Crystal record: Zr2S2SeTe (P21/m)

This crystal was derived from Pt2S2SeTe (P21/m; itself made from PtSe2 by substitution) by replacing Pt by Zr.

How was it computed?
PBEsol: plane-wave DFT (VASP), gave the structure
PET-OMat-S: machine-learned potential, relaxed for itself

Computing times, on virtual CPUs of a shared Intel Xeon server
Method | k-points | One run
PBEsol (VASP) | 6×9×3 | 4 min on 2 CPUs
PET-OMat-S | n/a | under 1 s on 1 CPU
One run is the wall time to compute the 12-atom cell from scratch, at fixed geometry with those k-points, plus any analysis of its bands, orbitals and charges, which differs between methods.

The cell's proportions changed by 29% as it relaxed. The formation energy's elemental references include the S8 molecule. Optical values are for the mean permittivity over polarisations, from direct transitions, broadened by 0.1 eV or more, and lack excitons, local fields and phonons. They have a k-mesh of their own (8×12×4), which can leave them a few per cent off. Free electrons have Gaussian fillings of 0.2 eV here, and an assumed damping of 0.1 eV. In tests on known metals, the reflectance of orange or red light was typically 5 points off, but up to 30 in coloured ones such as copper and gold. In tests on known crystals, the index and extinction at 193 nm were typically 0.1 off, and at times 0.6. The density of states is a broadened average over interpolated bands, and can be 20% or more from the value at the Fermi level itself.

What does the calculation predict?
Property | PBEsol | PET-OMat-S
Formation energy (eV/atom) | −1.340 | −1.344
Volume per atom (Å³) | 25.79 | 31.02
Reflectance at 589 nm (%) | 43.9 | n/a
Refractive index at 589 nm | 2.57 | n/a
Extinction coefficient at 193 nm | 1.85 | n/a
Density of states within 0.4 eV of E_F (states/eV per atom) | 0.21 | n/a

It has no band gap in PBEsol, and the states at the Fermi level are mainly Zr d. r2SCAN in the program VASP has no result, as it relaxes the parent to another structure. r2SCAN in the program GPAW has no result, as it relaxes the parent to another structure.

What is known of its stability?
At 0 K, PET-OMat-S finds almost no stiffness against one strain.

Where are the atoms?
Monoclinic, P21/m (No. 11), with a = 6.497 Å, b = 3.711 Å, c = 12.879 Å, β = 94.8°
S 2e (0.220, 3/4, 0.3069), 2e (0.783, 1/4, 0.2006)
Se 2e (0.251, 1/4, 0.5511)
Te 2e (0.286, 1/4, 0.0506)
Zr 2e (0.001, 1/4, 0.3752), 2e (0.000, 3/4, 0.1352)